Relaxed structures: SnGe3SeTe3

One point defect at a time was put into SnGe3SeTe3: Ge vacancy (site 2 of 3); Ge vacancy (site 3 of 3); Te vacancy (next to 6 Ge). The perfect cell has 32 atoms. Its lattice was held, and the atoms relaxed.

SnGe3SeTe3 (R3m), relaxed in r2SCAN (VASP):
{"group": "R3m", "cell": {"a": 4.192, "c": 44.069}, "sites": [["Ge", "3a", 0, 0, 0.4897], ["Ge", "3a", 0, 0, 0.7493], ["Ge", "3a", 0, 0, 0.9996], ["Se", "3a", 0, 0, 0.1291], ["Sn", "3a", 0, 0, 0.2441], ["Te", "3a", 0, 0, 0.3828], ["Te", "3a", 0, 0, 0.6334], ["Te", "3a", 0, 0, 0.872]]}

SnGe3SeTe3 (R3m), relaxed in PBEsol (GPAW):
{"group": "R3m", "cell": {"a": 4.162, "c": 41.581}, "sites": [["Ge", "3a", 0, 0, 0.2484], ["Ge", "3a", 0, 0, 0.5093], ["Ge", "3a", 0, 0, 0.9983], ["Se", "3a", 0, 0, 0.8732], ["Sn", "3a", 0, 0, 0.7541], ["Te", "3a", 0, 0, 0.1303], ["Te", "3a", 0, 0, 0.368], ["Te", "3a", 0, 0, 0.6184]]}

A neutral Ge vacancy (site 2 of 3) in SnGe3SeTe3 (R3m), 32-atom cell, relaxed in r2SCAN (VASP):
{"group": "R3m", "cell": {"a": 8.384, "c": 44.069}, "sites": [["Ge", "3a", 0, 0, 0.2419], ["Ge", "3a", 0, 0, 0.9959], ["Ge", "9b", 0.168, 0.3361, 0.334], ["Ge", "9b", 0.1715, 0.343, 0.586], ["Ge", "9b", 0.1731, 0.3462, 0.8456], ["Se", "3a", 0, 0, 0.873], ["Se", "9b", 0.0268, 0.5134, 0.873], ["Sn", "3a", 0, 0, 0.755], ["Sn", "9b", 0.0001, 0.5001, 0.7546], ["Te", "3a", 0, 0, 0.1269], ["Te", "3a", 0, 0, 0.3672], ["Te", "3a", 0, 0, 0.6179], ["Te", "9b", 0.0011, 0.5006, 0.6184], ["Te", "9b", 0.0027, 0.5014, 0.126], ["Te", "9b", 0.1676, 0.3352, 0.6999]]}

A neutral Ge vacancy (site 2 of 3) in SnGe3SeTe3 (R3m), 32-atom cell, relaxed in PBEsol (GPAW):
{"group": "R3m", "cell": {"a": 8.324, "c": 41.581}, "sites": [["Ge", "3a", 0, 0, 0.0046], ["Ge", "3a", 0, 0, 0.7573], ["Ge", "9b", 0.0035, 0.5017, 0.0013], ["Ge", "9b", 0.007, 0.5035, 0.751], ["Ge", "9b", 0.0092, 0.5046, 0.4901], ["Se", "3a", 0, 0, 0.1265], ["Se", "9b", 0.1766, 0.3532, 0.4595], ["Sn", "3a", 0, 0, 0.2445], ["Sn", "9b", 0.0028, 0.5014, 0.2462], ["Te", "3a", 0, 0, 0.382], ["Te", "3a", 0, 0, 0.6317], ["Te", "3a", 0, 0, 0.8708], ["Te", "9b", 0.0019, 0.501, 0.6314], ["Te", "9b", 0.1675, 0.335, 0.7142], ["Te", "9b", 0.168, 0.336, 0.2038]]}

A neutral Ge vacancy (site 3 of 3) in SnGe3SeTe3 (R3m), 32-atom cell, relaxed in r2SCAN (VASP):
{"group": "R3m", "cell": {"a": 8.384, "c": 44.069}, "sites": [["Ge", "3a", 0, 0, 0.0091], ["Ge", "3a", 0, 0, 0.4881], ["Ge", "9b", 0.1694, 0.3387, 0.3447], ["Ge", "9b", 0.1696, 0.3392, 0.8359], ["Ge", "9b", 0.1704, 0.3408, 0.0867], ["Se", "3a", 0, 0, 0.3724], ["Se", "9b", 0.0009, 0.5004, 0.3711], ["Sn", "3a", 0, 0, 0.2502], ["Sn", "9b", 0.1667, 0.3334, 0.5882], ["Te", "3a", 0, 0, 0.1187], ["Te", "3a", 0, 0, 0.6274], ["Te", "3a", 0, 0, 0.8687], ["Te", "9b", 0.0007, 0.5003, 0.1187], ["Te", "9b", 0.1683, 0.3365, 0.9592], ["Te", "9b", 0.1689, 0.3378, 0.2011]]}

A neutral Ge vacancy (site 3 of 3) in SnGe3SeTe3 (R3m), 32-atom cell, relaxed in PBEsol (GPAW):
{"group": "R3m", "cell": {"a": 8.324, "c": 41.581}, "sites": [["Ge", "3a", 0, 0, 0.5115], ["Ge", "3a", 0, 0, 0.9921], ["Ge", "9b", 0.0028, 0.5014, 0.5009], ["Ge", "9b", 0.0028, 0.5014, 0.2506], ["Ge", "9b", 0.0055, 0.5028, 0.9893], ["Se", "3a", 0, 0, 0.6258], ["Se", "9b", 0.0078, 0.5039, 0.6261], ["Sn", "3a", 0, 0, 0.7505], ["Sn", "9b", 0.001, 0.5005, 0.746], ["Te", "3a", 0, 0, 0.1307], ["Te", "3a", 0, 0, 0.3693], ["Te", "3a", 0, 0, 0.8808], ["Te", "9b", 0.0035, 0.5018, 0.8813], ["Te", "9b", 0.0054, 0.5027, 0.1312], ["Te", "9b", 0.0058, 0.5029, 0.3705]]}

A neutral Te vacancy (next to 6 Ge) in SnGe3SeTe3 (R3m), 32-atom cell, relaxed in r2SCAN (VASP):
{"group": "R3m", "cell": {"a": 8.384, "c": 44.069}, "sites": [["Ge", "3a", 0, 0, 0.0114], ["Ge", "3a", 0, 0, 0.4987], ["Ge", "3a", 0, 0, 0.7521], ["Ge", "9b", 0.1851, 0.3703, 0.3408], ["Ge", "9b", 0.1861, 0.3723, 0.0816], ["Ge", "9b", 0.2171, 0.4341, 0.8286], ["Se", "3a", 0, 0, 0.3812], ["Se", "9b", 0.0016, 0.5008, 0.3721], ["Sn", "3a", 0, 0, 0.2576], ["Sn", "9b", 0.177, 0.354, 0.5853], ["Te", "3a", 0, 0, 0.6342], ["Te", "3a", 0, 0, 0.8759], ["Te", "9b", 0.0014, 0.5007, 0.119], ["Te", "9b", 0.0028, 0.5014, 0.6284], ["Te", "9b", 0.1668, 0.3336, 0.201]]}

A neutral Te vacancy (next to 6 Ge) in SnGe3SeTe3 (R3m), 32-atom cell, relaxed in PBEsol (GPAW):
{"group": "R3m", "cell": {"a": 8.324, "c": 41.581}, "sites": [["Ge", "3a", 0, 0, 0.2505], ["Ge", "3a", 0, 0, 0.503], ["Ge", "3a", 0, 0, 0.9887], ["Ge", "9b", 0.0302, 0.5151, 0.9935], ["Ge", "9b", 0.0363, 0.5182, 0.253], ["Ge", "9b", 0.084, 0.542, 0.5055], ["Se", "3a", 0, 0, 0.6232], ["Se", "9b", 0.0003, 0.5002, 0.6246], ["Sn", "3a", 0, 0, 0.7444], ["Sn", "9b", 0.0259, 0.513, 0.7496], ["Te", "3a", 0, 0, 0.1309], ["Te", "3a", 0, 0, 0.3691], ["Te", "9b", 0.0006, 0.5003, 0.1299], ["Te", "9b", 0.0011, 0.5005, 0.8787], ["Te", "9b", 0.1674, 0.3348, 0.7016]]}
